Relaxed structures: Pd4P

Films of Pd4P with (001) faces were cut to different thicknesses. Each has the bulk's composition, and bare surfaces. The in-plane lattice was held at the bulk's, and all atoms relaxed.

The (001) surface of Pd4P (I41/a), 5.6 Å film, relaxed in r2SCAN:
10
Lattice="5.1436 0 0 0 5.1436 0 0 0 17.5229" pbc="T T F"
Pd 0.833 1.123 6.609
Pd 4.311 4.021 6.609
P 2.572 0 7.386
Pd 3.816 1.73 8.164
Pd 1.327 3.413 8.164
Pd 1.327 0.841 9.358
Pd 3.816 4.302 9.358
P 2.572 2.572 10.137
Pd 4.311 1.449 10.913
Pd 0.833 3.695 10.913

The (001) surface of Pd4P (I41/a), 5.6 Å film, relaxed in PBEsol:
10
Lattice="5.0988 0 0 0 5.0988 0 0 0 17.5229" pbc="T T F"
Pd 0.808 1.127 6.629
Pd 4.291 3.972 6.629
P 2.549 0 7.379
Pd 3.783 1.726 8.175
Pd 1.316 3.373 8.175
Pd 1.316 0.824 9.348
Pd 3.783 4.275 9.348
P 2.549 2.549 10.144
Pd 4.291 1.422 10.894
Pd 0.808 3.676 10.894

The (001) surface of Pd4P (I41/a), 8.3 Å film, relaxed in r2SCAN:
15
Lattice="5.1436 0 0 0 5.1436 0 0 0 20.3014" pbc="T T F"
Pd 0.826 1.114 6.586
Pd 4.318 4.03 6.586
P 2.572 0 7.378
Pd 3.83 1.737 8.161
Pd 1.314 3.407 8.161
Pd 1.321 0.84 9.306
Pd 3.822 4.304 9.306
P 2.572 2.572 10.151
Pd 4.304 1.321 10.995
Pd 0.84 3.822 10.995
Pd 1.737 1.314 12.141
Pd 3.407 3.83 12.141
P 0 2.572 12.924
Pd 4.03 0.826 13.716
Pd 1.114 4.318 13.716

The (001) surface of Pd4P (I41/a), 8.3 Å film, relaxed in PBEsol:
15
Lattice="5.0988 0 0 0 5.0988 0 0 0 20.3014" pbc="T T F"
Pd 0.798 1.119 6.617
Pd 4.301 3.979 6.617
P 2.549 0 7.377
Pd 3.796 1.733 8.187
Pd 1.303 3.366 8.187
Pd 1.306 0.819 9.309
Pd 3.793 4.28 9.309
P 2.549 2.549 10.151
Pd 4.28 1.306 10.993
Pd 0.819 3.793 10.993
Pd 1.733 1.303 12.114
Pd 3.366 3.796 12.114
P 0 2.549 12.924
Pd 3.979 0.798 13.684
Pd 1.119 4.301 13.684

The (001) surface of Pd4P (I41/a), 11.1 Å film, relaxed in r2SCAN:
20
Lattice="5.1436 0 0 0 5.1436 0 0 0 23.0799" pbc="T T F"
Pd 0.826 1.114 6.58
Pd 4.317 4.029 6.58
P 2.572 0 7.37
Pd 3.829 1.744 8.149
Pd 1.314 3.4 8.149
Pd 1.317 0.829 9.291
Pd 3.827 4.314 9.291
P 2.572 2.572 10.133
Pd 4.302 1.311 11.003
Pd 0.842 3.833 11.003
Pd 1.73 1.311 12.077
Pd 3.414 3.833 12.077
P 0 2.572 12.947
Pd 3.888 0.829 13.789
Pd 1.255 4.314 13.789
Pd 1.258 1.744 14.931
Pd 3.886 3.4 14.931
P 0 0 15.71
Pd 3.398 1.114 16.5
Pd 1.745 4.029 16.5

The (001) surface of Pd4P (I41/a), 11.1 Å film, relaxed in PBEsol:
20
Lattice="5.0988 0 0 0 5.0988 0 0 0 23.0799" pbc="T T F"
Pd 0.798 1.121 6.623
Pd 4.301 3.978 6.623
P 2.549 0 7.378
Pd 3.796 1.739 8.188
Pd 1.303 3.36 8.188
Pd 1.302 0.808 9.305
Pd 3.797 4.291 9.305
P 2.549 2.549 10.141
Pd 4.281 1.295 11.014
Pd 0.818 3.803 11.014
Pd 1.731 1.295 12.066
Pd 3.367 3.803 12.066
P 0 2.549 12.939
Pd 3.851 0.808 13.775
Pd 1.248 4.291 13.775
Pd 1.246 1.739 14.892
Pd 3.852 3.36 14.892
P 0 0 15.702
Pd 3.348 1.121 16.457
Pd 1.751 3.978 16.457
